Relaxed structures: Ta5NbSi4

In Ta5NbSi4, every Nb atom was replaced by V, Zr, Mo or Hf. Each began in the structure of Ta5NbSi4, and the atoms and the lattice relaxed within its symmetry.

Ta5NbSi4 (P4/m), relaxed in optPBE-vdW (VASP):
{"group": "P4/m", "cell": {"a": 6.741, "c": 3.532}, "sites": [["Nb", "1a", 0, 0, 0], ["Si", "4j", 0.1279, 0.3705, 0], ["Ta", "1c", 0.5, 0.5, 0], ["Ta", "4k", 0.171, 0.6686, 0.5]]}

Ta5VSi4 (P4/m), relaxed in PBEsol (VASP):
{"group": "P4/m", "cell": {"a": 6.559, "c": 3.506}, "sites": [["Si", "4j", 0.1238, 0.3641, 0], ["Ta", "1c", 0.5, 0.5, 0], ["Ta", "4k", 0.171, 0.6705, 0.5], ["V", "1a", 0, 0, 0]]}

Ta5VSi4 (P4/m), relaxed in optPBE-vdW (VASP):
{"group": "P4/m", "cell": {"a": 6.625, "c": 3.558}, "sites": [["Si", "4j", 0.1241, 0.3642, 0], ["Ta", "1c", 0.5, 0.5, 0], ["Ta", "4k", 0.1709, 0.671, 0.5], ["V", "1a", 0, 0, 0]]}

ZrTa5Si4 (P4/m), relaxed in PBEsol (VASP):
{"group": "P4/m", "cell": {"a": 6.766, "c": 3.462}, "sites": [["Si", "4j", 0.1284, 0.3746, 0], ["Ta", "1c", 0.5, 0.5, 0], ["Ta", "4k", 0.1734, 0.6668, 0.5], ["Zr", "1a", 0, 0, 0]]}

ZrTa5Si4 (P4/m), relaxed in optPBE-vdW (VASP):
{"group": "P4/m", "cell": {"a": 6.836, "c": 3.514}, "sites": [["Si", "4j", 0.1286, 0.3744, 0], ["Ta", "1c", 0.5, 0.5, 0], ["Ta", "4k", 0.1735, 0.6669, 0.5], ["Zr", "1a", 0, 0, 0]]}

Ta5MoSi4 (P4/m), relaxed in PBEsol (VASP):
{"group": "P4/m", "cell": {"a": 6.606, "c": 3.496}, "sites": [["Mo", "1a", 0, 0, 0], ["Si", "4j", 0.1253, 0.3658, 0], ["Ta", "1c", 0.5, 0.5, 0], ["Ta", "4k", 0.1719, 0.6664, 0.5]]}

Ta5MoSi4 (P4/m), relaxed in optPBE-vdW (VASP):
{"group": "P4/m", "cell": {"a": 6.673, "c": 3.549}, "sites": [["Mo", "1a", 0, 0, 0], ["Si", "4j", 0.1257, 0.3657, 0], ["Ta", "1c", 0.5, 0.5, 0], ["Ta", "4k", 0.1718, 0.6662, 0.5]]}

HfTa5Si4 (P4/m), relaxed in PBEsol (VASP):
{"group": "P4/m", "cell": {"a": 6.743, "c": 3.462}, "sites": [["Hf", "1a", 0, 0, 0], ["Si", "4j", 0.1285, 0.3742, 0], ["Ta", "1c", 0.5, 0.5, 0], ["Ta", "4k", 0.1723, 0.6681, 0.5]]}

HfTa5Si4 (P4/m), relaxed in optPBE-vdW (VASP):
{"group": "P4/m", "cell": {"a": 6.812, "c": 3.513}, "sites": [["Hf", "1a", 0, 0, 0], ["Si", "4j", 0.1287, 0.374, 0], ["Ta", "1c", 0.5, 0.5, 0], ["Ta", "4k", 0.1725, 0.6682, 0.5]]}
